Crystal record: CsRb2P (Fm-3m)

CsRb2P was derived from CsRb2As (Fm-3m) by replacing As by P.

Method
HSE06: hybrid DFT (VASP), gave the structure
r2SCAN: meta-GGA DFT (VASP), relaxed for itself
PET-OMat-S: machine-learned potential, relaxed for itself

Computing times, on virtual CPUs of a shared AMD EPYC server
Method | k-points | One run
HSE06 (VASP) | 3×3×3 | not given
r2SCAN (VASP) | 6×6×6 | not given
MS2 (GPAW) | 6×6×6 | 88 s on 2 CPUs
HSE12s (VASP) | 3×3×3 | not given
PET-OMat-S | n/a | 1.1 s on 1 CPU
One run is the wall time to compute the 4-atom cell from scratch, at fixed geometry with those k-points, plus any analysis of its bands, orbitals and charges, which differs between methods. Semilocal runs correct the energies, forces and stresses of HSE06 (VASP) and HSE12s (VASP) for a coarse k-mesh, and a single run's time leaves them out.

A machine-learned potential finds that this structure, once disturbed, distorts and gains at least 10 meV per atom. The formation energy's elemental references include orthorhombic P. The HSE06 k-mesh is coarse, which can put its gap about 0.05 eV off.

Structure
data_CsRb2P
_symmetry_space_group_name_H-M 'Fm-3m'
_symmetry_Int_Tables_number 225
_cell_length_a 8.453
_cell_length_b 8.453
_cell_length_c 8.453
_cell_angle_alpha 90
_cell_angle_beta 90
_cell_angle_gamma 90
loop_
_atom_site_label
_atom_site_fract_x
_atom_site_fract_y
_atom_site_fract_z
P1 0 0 0.5
Rb1 0.25 0.25 0.25
Cs1 0 0 0

Properties
Property | HSE06 | r2SCAN | PET-OMat-S
Band gap (eV) | 1.50 | 1.43 | n/a
Formation energy (eV/atom) | −0.112 | −0.265 | −0.100
Volume per atom (Å³) | 37.75 | 37.27 | 39.18
Bulk modulus (GPa) | n/a | n/a | 13
Harmonic-mean electron mass (m_e) | n/a | 0.194 | n/a
Harmonic-mean hole mass (m_e) | n/a | 0.96 | n/a

In HSE06 the gap is indirect; the conduction edge is mainly P s, Rb s and Cs s. All-electron LDA in the program FLEUR disagrees on the band gap, giving 0.59 eV. PBEsol+D3(BJ) in the program GPAW disagrees on the volume per atom, giving 33.06 Å³.

Stability
At 0 K, HSE06 finds no imaginary vibration at the zone centre, though PET-OMat-S finds a vibration that is very soft or unstable.